Relaxed structures: SnSi5C6

In SnSi5C6, every Sn atom was replaced by Ge, Zr or Pb. Each began in the structure of SnSi5C6, and the atoms and the lattice relaxed within its symmetry.

PbSi5C6 (P3m1), relaxed in PBE (VASP):
{"group": "P3m1", "cell": {"a": 3.194, "c": 15.879}, "sites": [["C", "1a", 0, 0, 0.1855], ["C", "1a", 0, 0, 0.5544], ["C", "1b", "1/3", "2/3", 0.03], ["C", "1b", "1/3", "2/3", 0.7127], ["C", "1c", "2/3", "1/3", 0.3996], ["C", "1c", "2/3", "1/3", 0.8709], ["Pb", "1a", 0, 0, 0.3316], ["Si", "1a", 0, 0, 0.6737], ["Si", "1b", "1/3", "2/3", 0.1497], ["Si", "1b", "1/3", "2/3", 0.832], ["Si", "1c", "2/3", "1/3", 0.5155], ["Si", "1c", "2/3", "1/3", 0.9907]]}
